Relaxed structures: MgCu2

In MgCu2, one Cu atom in 16 was replaced by Li, Ni or Pt. All runs used one cell of 24 atoms, in which the atoms and the lattice relaxed.

Li substituting for Cu in MgCu2 (Fd-3m), 1 in 16, relaxed in PBE (VASP):
{"group": "R-3m", "cell": {"a": 10.002, "c": 12.206}, "sites": [["Cu", "9d", 0, 0.5, 0.5], ["Cu", "18f", 0, 0.2504, 0], ["Cu", "18h", 0.083, 0.166, 0.667], ["Li", "3b", 0, 0, 0.5], ["Mg", "6c", 0, 0, 0.124], ["Mg", "18h", 0.0042, 0.5021, 0.8757]]}

Pt substituting for Cu in MgCu2 (Fd-3m), 1 in 16, relaxed in PBE (VASP):
{"group": "R-3m", "cell": {"a": 9.937, "c": 12.425}, "sites": [["Cu", "9d", 0, 0.5, 0.5], ["Cu", "18f", 0, 0.2494, 0], ["Cu", "18h", 0.0838, 0.1676, 0.6727], ["Mg", "6c", 0, 0, 0.1243], ["Mg", "18h", 0.0043, 0.5022, 0.1252], ["Pt", "3b", 0, 0, 0.5]]}
